Relaxed structures: AlH3

Hydrostatic pressure was applied to AlH3. The atoms and the lattice relaxed at each pressure.

AlH3 (R-3c), relaxed in revPBE+D3(BJ) (GPAW):
{"group": "R-3c", "cell": {"a": 4.255, "c": 11.667}, "sites": [["Al", "6b", 0, 0, 0], ["H", "18e", 0, 0.3399, 0.75]]}

AlH3 (R-3c), at 5 GPa, relaxed in revPBE+D3(BJ) (GPAW):
{"group": "R-3c", "cell": {"a": 4.099, "c": 11.446}, "sites": [["Al", "6b", 0, 0, 0], ["H", "18e", 0, 0.3206, 0.25]]}

AlH3 (R-3c), at 5 GPa, relaxed in PBE (CP2K):
{"group": "R-3c", "cell": {"a": 4.244, "c": 11.569}, "sites": [["Al", "6b", 0, 0, 0], ["H", "18e", 0, 0.3462, 0.75]]}

AlH3 (R-3c), at 10 GPa, relaxed in revPBE+D3(BJ) (GPAW):
{"group": "R-3c", "cell": {"a": 3.997, "c": 11.26}, "sites": [["Al", "6b", 0, 0, 0], ["H", "18e", 0, 0.3085, 0.75]]}

AlH3 (R-3c), at 10 GPa, relaxed in PBE (CP2K):
{"group": "R-3c", "cell": {"a": 4.107, "c": 11.397}, "sites": [["Al", "6b", 0, 0, 0], ["H", "18e", 0, 0.3284, 0.75]]}

AlH3 (R-3c), at 15 GPa, relaxed in revPBE+D3(BJ) (GPAW):
{"group": "R-3c", "cell": {"a": 3.922, "c": 11.099}, "sites": [["Al", "6b", 0, 0, 0], ["H", "18e", 0, 0.3, 0.75]]}

AlH3 (R-3c), at 15 GPa, relaxed in PBE (CP2K):
{"group": "R-3c", "cell": {"a": 4.012, "c": 11.243}, "sites": [["Al", "6b", 0, 0, 0], ["H", "18e", 0, 0.3168, 0.75]]}

AlH3 (R-3c), at 20 GPa, relaxed in revPBE+D3(BJ) (GPAW):
{"group": "R-3c", "cell": {"a": 3.861, "c": 10.954}, "sites": [["Al", "6b", 0, 0, 0], ["H", "18e", 0, 0.2932, 0.25]]}

AlH3 (R-3c), at 20 GPa, relaxed in PBE (CP2K):
{"group": "R-3c", "cell": {"a": 3.939, "c": 11.103}, "sites": [["Al", "6b", 0, 0, 0], ["H", "18e", 0, 0.3083, 0.25]]}
